Magnetic moments of NdFe2Ni6Ge3 (C2/c)

The starting structure is that of GdNi8Si3 (C2/c), with Gd replaced by Nd, the Ni on one of its sites replaced by Fe, and Si replaced by Ge.

VASP relaxed the atoms and the lattice in PBE, with PBE PAW potentials (Fe_pv, Ni_pv, Ge_d, Nd_3), a 520 eV cutoff, Gaussian smearing of 0.1 eV and 5×5×4 k-points along the computed cell's own vectors. The spins are collinear and spin–orbit coupling is left out, so no moment has an orbital part. An atom's moment is the part within a sphere round it, so the atoms' moments needn't add up to the cell's. In a test, such moments on V to Ni lay typically 0.2 to 0.4 μB from measured ordered moments. In a test, a search of spin orders like the one below ended with antiparallel spins for three in four known antiferromagnets, and with parallel ones for seven in eight ferromagnets.

Computing times, on virtual CPUs of a shared server
Method | k-points | Work | Runs | Total CPU time
PBE (VASP) | 5×5×4 | 1 cell of 24 atoms, relaxed | 4 | 18 h
A total includes any relaxation, mostly from another method's geometry, and further runs for band edges, spin states, other properties or references, whose cells and meshes can differ.

The 4f electrons of Nd are frozen in the core, as in Nd³⁺, so no computed moment includes theirs. By Hund's rules the free ion has 3.27 μB, from spin and orbit together, and a crystal's field can lower that. The PBE formation energy is against the pure elements, each relaxed by the same method, and has no fitted corrections. In a test on known compounds, such values lay typically 0.05 eV per atom from measured enthalpies, and over 0.18 in one case of ten. It doesn't show whether the crystal is stable against other compounds.

The crystal is monoclinic (C2/c). Its 24-atom cell in JSON:
{"lattice_angstrom": [[3.2337, -7.1026, 0.0311], [3.2337, 7.1026, 0.0311], [-3.0101, 0.0, 6.9902]], "species": ["Fe", "Fe", "Fe", "Fe", "Ni", "Ni", "Ni", "Ni", "Ni", "Ni", "Ni", "Ni", "Ni", "Ni", "Ni", "Ni", "Ge", "Ge", "Ge", "Ge", "Ge", "Ge", "Nd", "Nd"], "fractional": [[0.4367, 0.8586, 0.1659], [0.1414, 0.5633, 0.3341], [0.5633, 0.1414, 0.8341], [0.8586, 0.4367, 0.6659], [0.7981, 0.1362, 0.078], [0.8638, 0.2019, 0.422], [0.2019, 0.8638, 0.922], [0.1362, 0.7981, 0.578], [0.5618, 0.7257, 0.4261], [0.2743, 0.4382, 0.0739], [0.4382, 0.2743, 0.5739], [0.7257, 0.5618, 0.9261], [0.1252, 0.8748, 0.25], [0.8748, 0.1252, 0.75], [0.0, 0.0, 0.5], [0.0, 0.0, 0.0], [0.7173, 0.8001, 0.1664], [0.1999, 0.2827, 0.3336], [0.2827, 0.1999, 0.8336], [0.8001, 0.7173, 0.6664], [0.5, 0.0, 0.5], [0.0, 0.5, 0.0], [0.6273, 0.3727, 0.25], [0.3727, 0.6273, 0.75]]}

Spin moments in μB, without the 4f electrons of Nd, in the same order of atoms:
PBE: 2.30 2.30 2.30 2.30 0.45 0.45 0.45 0.45 0.05 0.05 0.05 0.05 0.02 0.02 0.02 0.02 −0.02 −0.02 −0.02 −0.02 −0.07 −0.07 −0.04 −0.04

Net spin moment of the 24-atom cell, without the 4f electrons of Nd: PBE gives 10.70 μB
Formation energy: PBE gives −0.311 eV/atom
Volume: PBE gives 13.43 Å³ per atom

In PBE the state given has parallel spins, and no gap or one of under 0.1 eV. Its spins started with sizes of 3 μB on Fe and 1.5 μB on Ni. The crystal was first relaxed from a start with parallel spins, and two other patterns of signs were then tried at that geometry. The first state is the one given. The nearest other had antiparallel spins that don't cancel, with a net moment of 5.49 μB for this cell, and lay 11 meV per atom of Fe or Ni above it. An order that wasn't tried may lie lower. The relaxation kept the symmetry of the atoms and their starting spins. Any distortions of under 0.02 Å were then averaged out.